Relaxed structures: Cs2MnZnF6

In Cs2MnZnF6, one Zn atom in 4 was replaced by Al or In. All runs used one cell of 40 atoms, in which the atoms and the lattice relaxed.

Cs2MnZnF6 (Fm-3m), spin-polarized, relaxed in r2SCAN:
{"group": "Fm-3m", "cell": {"a": 8.535}, "sites": [["Cs", "8c", 0.25, 0.25, 0.25], ["F", "24e", 0, 0, 0.2454], ["Mn", "4b", 0, 0, 0.5], ["Zn", "4a", 0, 0, 0]]}

Cs2MnZnF6 (Fm-3m), spin-polarized, relaxed in PBEsol:
{"group": "Fm-3m", "cell": {"a": 8.495}, "sites": [["Cs", "8c", 0.25, 0.25, 0.25], ["F", "24e", 0, 0, 0.2464], ["Mn", "4b", 0, 0, 0.5], ["Zn", "4a", 0, 0, 0]]}

Cs2MnZnF6 (Fm-3m), spin-polarized, relaxed in r2SCAN+rVV10:
{"group": "Fm-3m", "cell": {"a": 8.487}, "sites": [["Cs", "8c", 0.25, 0.25, 0.25], ["F", "24e", 0, 0, 0.2455], ["Mn", "4b", 0, 0, 0.5], ["Zn", "4a", 0, 0, 0]]}

Al substituting for Zn in Cs2MnZnF6 (Fm-3m), 1 in 4, spin-polarized, relaxed in r2SCAN:
{"group": "Pm-3m", "cell": {"a": 8.598}, "sites": [["Al", "1a", 0, 0, 0], ["Cs", "8g", 0.2515, 0.2515, 0.2515], ["F", "6e", 0, 0, 0.2144], ["F", "6f", 0.2456, 0.5, 0.5], ["F", "12h", 0, 0.2449, 0.5], ["Mn", "1b", 0.5, 0.5, 0.5], ["Mn", "3d", 0, 0, 0.5], ["Zn", "3c", 0, 0.5, 0.5]]}

Al substituting for Zn in Cs2MnZnF6 (Fm-3m), 1 in 4, spin-polarized, relaxed in PBEsol:
{"group": "Pm-3m", "cell": {"a": 8.543}, "sites": [["Al", "1a", 0, 0, 0], ["Cs", "8g", 0.2513, 0.2513, 0.2513], ["F", "6e", 0, 0, 0.2161], ["F", "6f", 0.2462, 0.5, 0.5], ["F", "12h", 0, 0.2462, 0.5], ["Mn", "1b", 0.5, 0.5, 0.5], ["Mn", "3d", 0, 0, 0.5], ["Zn", "3c", 0, 0.5, 0.5]]}

Al substituting for Zn in Cs2MnZnF6 (Fm-3m), 1 in 4, spin-polarized, relaxed in r2SCAN+rVV10:
{"group": "Pm-3m", "cell": {"a": 8.544}, "sites": [["Al", "1a", 0, 0, 0], ["Cs", "8g", 0.2516, 0.2516, 0.2516], ["F", "6e", 0, 0, 0.2155], ["F", "6f", 0.2459, 0.5, 0.5], ["F", "12h", 0, 0.2457, 0.5], ["Mn", "1b", 0.5, 0.5, 0.5], ["Mn", "3d", 0, 0, 0.5], ["Zn", "3c", 0, 0.5, 0.5]]}

In substituting for Zn in Cs2MnZnF6 (Fm-3m), 1 in 4, spin-polarized, relaxed in r2SCAN:
{"group": "Pm-3m", "cell": {"a": 8.642}, "sites": [["Cs", "8g", 0.2534, 0.2534, 0.2534], ["F", "6e", 0, 0, 0.2668], ["F", "6f", 0.2479, 0.5, 0.5], ["F", "12h", 0, 0.2584, 0.5], ["In", "1a", 0, 0, 0], ["Mn", "1b", 0.5, 0.5, 0.5], ["Mn", "3d", 0, 0, 0.5], ["Zn", "3c", 0, 0.5, 0.5]]}

In substituting for Zn in Cs2MnZnF6 (Fm-3m), 1 in 4, spin-polarized, relaxed in PBEsol:
{"group": "Pm-3m", "cell": {"a": 8.609}, "sites": [["Cs", "8g", 0.2535, 0.2535, 0.2535], ["F", "6e", 0, 0, 0.2716], ["F", "6f", 0.2487, 0.5, 0.5], ["F", "12h", 0, 0.2575, 0.5], ["In", "1a", 0, 0, 0], ["Mn", "1b", 0.5, 0.5, 0.5], ["Mn", "3d", 0, 0, 0.5], ["Zn", "3c", 0, 0.5, 0.5]]}

In substituting for Zn in Cs2MnZnF6 (Fm-3m), 1 in 4, spin-polarized, relaxed in r2SCAN+rVV10 (doubtful: the run may have ended in a false, metastable or unconverged electronic or spin state):
{"group": "Pm-3m", "cell": {"a": 8.594}, "sites": [["Cs", "8g", 0.2535, 0.2535, 0.2535], ["F", "6e", 0, 0, 0.2637], ["F", "6f", 0.2479, 0.5, 0.5], ["F", "12h", 0, 0.2584, 0.5], ["In", "1a", 0, 0, 0], ["Mn", "1b", 0.5, 0.5, 0.5], ["Mn", "3d", 0, 0, 0.5], ["Zn", "3c", 0, 0.5, 0.5]]}
